Crystal record: MoSn2 (P6422)

This crystal was built from CrSn2 (P6422; itself made from CrSi2 by substitution) by replacing Cr by Mo.

PBE: plane-wave DFT, gave the structure
MACE-MPA-0: machine-learned potential, relaxed for itself
r2SCAN: meta-GGA DFT, at the PBE geometry

Computing times, on virtual CPUs of a shared Intel Xeon (Granite Rapids) server
Method | k-points | One run
PBE | 7×7×4 | 1.8 min on 1 CPU
r2SCAN | 7×7×4 | 60 s on 1 CPU
MACE-MPA-0 | n/a | under 1 s on 1 CPU
One run is the wall time to compute the 9-atom cell from scratch, at fixed geometry with those k-points, plus any analysis of its bands, orbitals and charges, which differs between methods.

Property | Method and value
Band gap (eV) | PBE gives 0.20, r2SCAN gives 0.35
Formation energy (eV/atom) | PBE gives 0.196, MACE-MPA-0 gives 0.225
Volume per atom (Å³) | PBE gives 19.91, MACE-MPA-0 gives 19.65
Bulk modulus (GPa) | MACE-MPA-0 gives 95
Harmonic-mean hole mass (m_e) | r2SCAN gives 0.75

At 0 K, MACE-MPA-0 finds no imaginary vibration in a supercell of 72 atoms. In PBE it is unstable against its elements.

The crystal is hexagonal (P6422). Its primitive cell in POSCAR format:
MoSn2
1.0
5.2531 0 0
-2.6266 4.5494 0
0 0 7.497
Mo Sn
3 6
Direct
0 0.5 0.3333
0.5 0.5 0.6667
0.5 0 0
0.8305 0.6611 0
0.1695 0.8305 0.6667
0.6611 0.8305 0.3333
0.1695 0.3389 0
0.8305 0.1695 0.6667
0.3389 0.1695 0.3333